Relaxed structures: FeCo3Al4

In FeCo3Al4, one Co atom in 12 (site 2 of 2) was replaced by Pd or Ir. All runs used one cell of 32 atoms, in which the atoms and the lattice relaxed.

Pd substituting for Co (site 2 of 2) in FeCo3Al4 (P4/mmm), 1 in 12, spin-polarized, relaxed in PBEsol (VASP):
{"group": "I4mm", "cell": {"a": 5.68, "c": 22.75}, "sites": [["Al", "8c", 0.2434, 0.2434, 0.5594], ["Al", "8c", 0.2437, 0.2437, 0.6894], ["Al", "8c", 0.2489, 0.2489, 0.9378], ["Al", "8c", 0.249, 0.249, 0.3134], ["Co", "2a", 0, 0, 0.2502], ["Co", "2a", 0, 0, 0.3745], ["Co", "2a", 0, 0, 0.6259], ["Co", "2a", 0, 0, 0.7521], ["Co", "2a", 0, 0, 0.874], ["Co", "4b", 0, 0.5, 0.126], ["Co", "4b", 0, 0.5, 0.2507], ["Co", "4b", 0, 0.5, 0.3741], ["Fe", "2a", 0, 0, 0.4975], ["Fe", "2a", 0, 0, 0], ["Fe", "4b", 0, 0.5, 0.4993], ["Pd", "2a", 0, 0, 0.1254]]}

Ir substituting for Co (site 2 of 2) in FeCo3Al4 (P4/mmm), 1 in 12, spin-polarized, relaxed in PBEsol (VASP):
{"group": "I4mm", "cell": {"a": 5.676, "c": 22.752}, "sites": [["Al", "8c", 0.2448, 0.2448, 0.5603], ["Al", "8c", 0.2454, 0.2454, 0.6889], ["Al", "8c", 0.2494, 0.2494, 0.3132], ["Al", "8c", 0.2498, 0.2498, 0.9377], ["Co", "2a", 0, 0, 0.2508], ["Co", "2a", 0, 0, 0.3743], ["Co", "2a", 0, 0, 0.626], ["Co", "2a", 0, 0, 0.7515], ["Co", "2a", 0, 0, 0.8741], ["Co", "4b", 0, 0.5, 0.1259], ["Co", "4b", 0, 0.5, 0.251], ["Co", "4b", 0, 0.5, 0.3742], ["Fe", "2a", 0, 0, 0.4982], ["Fe", "2a", 0, 0, 0.9995], ["Fe", "4b", 0, 0.5, 0.4989], ["Ir", "2a", 0, 0, 0.1255]]}
